Relaxed structures: Sn3ZnO4

One point defect at a time was put into Sn3ZnO4: Sn vacancy (site 2 of 3); Zn-on-Sn antisite (site 2 of 3); Sn vacancy (site 3 of 3). The perfect cell has 32 atoms. Its lattice was held, and the atoms relaxed.

A neutral Sn vacancy (site 2 of 3) in Sn3ZnO4 (P-1), 32-atom cell, relaxed in PBE+D3(BJ):
31
Lattice="7.3686 0.011 0.0345 -0.0436 0.1801 -9.3703 -3.6522 7.9391 4.5176" pbc="T T T"
Zn 0.007 0.309 -8.858
Sn 3.635 0.343 -8.295
Sn 1.896 2.378 -5.947
Sn 5.423 2.223 -5.763
Sn -1.936 5.913 -5.511
O 5.661 0.162 -4.982
O 1.55 4.271 -5.026
Zn 2.006 6.088 -4.894
O 0.111 2.083 -4.76
O 3.556 1.966 -4.709
O -1.756 3.96 -4.635
O 3.831 6.378 -4.182
O -0.307 6.149 -4.13
Sn 0.054 0.13 -3.777
Sn 0.047 4.013 -3.579
Sn 5.577 1.967 -1.311
Sn 1.828 2.057 -1.265
Sn 1.852 5.909 -1.203
Zn -1.838 5.926 -0.72
O -1.989 7.826 -0.657
O 2.019 0.178 -0.246
O 3.773 2.169 -0.169
O -1.757 4.057 -0.248
O -0.084 1.973 -0.006
O 1.787 3.893 -0.042
O 3.55 5.876 0.101
O 0.158 6.063 0.135
Zn -0.059 8.006 0.089
Sn -0.05 3.99 1.117
Sn 3.734 3.955 1.063
O 1.706 7.851 4.282

A neutral Zn-on-Sn antisite (site 2 of 3) in Sn3ZnO4 (P-1), 32-atom cell, relaxed in PBE+D3(BJ):
32
Lattice="7.3686 0.011 0.0345 -0.0436 0.1801 -9.3703 -3.6522 7.9391 4.5176" pbc="T T T"
Zn -0.051 0.221 -8.98
Sn 3.622 0.272 -8.183
Sn 1.741 2.11 -5.887
Sn 5.59 2.103 -5.881
Sn -1.798 6.091 -5.86
Zn 1.803 6.104 -5.089
O 5.614 0.136 -4.844
O 3.628 2.077 -4.782
O 1.758 4.139 -4.774
O 5.537 4.05 -4.788
O 0.007 2.114 -4.568
O 3.788 6.17 -4.555
O -0.139 6.102 -4.477
Zn 3.665 0.136 -4.301
Zn 3.654 4.09 -4.276
Sn 7.328 0.129 -3.496
Sn -0.072 4.077 -3.499
Sn 1.911 2.031 -1.224
Sn 5.486 2.052 -1.19
Sn 1.892 5.965 -1.201
Zn -1.815 5.99 -0.48
O -1.94 7.967 -0.34
O 1.947 0.094 -0.152
O -0.027 1.991 -0.08
O -1.823 4.049 -0.081
O 1.847 3.95 -0.125
O 3.729 2.082 0.107
O 3.595 5.966 0.14
O 0.141 6.067 0.096
Sn 0.035 3.961 1.108
Sn 3.659 4.008 1.18
O 1.757 7.913 4.356

A neutral Sn vacancy (site 3 of 3) in Sn3ZnO4 (P-1), 32-atom cell, relaxed in PBE+D3(BJ):
31
Lattice="7.3686 0.011 0.0345 -0.0436 0.1801 -9.3703 -3.6522 7.9391 4.5176" pbc="T T T"
Sn 3.747 0.311 -8.529
Sn 1.852 2.068 -6.011
Sn 5.467 2.131 -5.951
Sn -1.869 5.994 -5.896
Zn 1.837 6.009 -5.399
O 1.909 4.145 -4.926
O 5.608 0.299 -4.84
O 0.065 2.209 -4.828
O 3.559 2.052 -4.699
O 5.457 3.984 -4.745
O -0.154 5.997 -4.599
Zn 3.61 8.099 -4.553
O 3.832 6.117 -4.474
Zn 3.65 0.11 -4.205
Sn -0.079 0.375 -3.59
Sn 0.019 4.059 -3.65
Sn 3.633 4.064 -3.573
Sn 5.604 2.348 -1.312
Sn 1.836 2.109 -1.187
Sn 1.961 5.834 -0.766
O 3.809 1.922 -0.386
O 1.906 0.1 -0.301
O -1.524 4.164 -0.327
O -1.972 7.932 -0.293
Zn -2.068 5.95 -0.09
O -0.157 1.921 0.003
O 1.72 3.833 0.008
O 0.265 6.137 0.522
O 3.468 6.221 0.682
Sn -0.026 3.922 1.149
O 1.81 7.72 4.008
